Relaxed structures: TiSSe

In a sheet of TiSSe, every Ti atom was replaced by Zr, Sn or Hf. Each began in the structure of TiSSe, and the atoms and the in-plane lattice relaxed within its symmetry.

A sheet of SnSSe, held on the lattice of TiSSe, relaxed in PBEsol (GPAW):
3
Lattice="3.4102 0 0 -1.7051 2.9533 0 0 0 15.9853" pbc="T T F"
S 1.705 0.984 6.339
Sn 0 0 7.897
Se 0 1.969 9.613
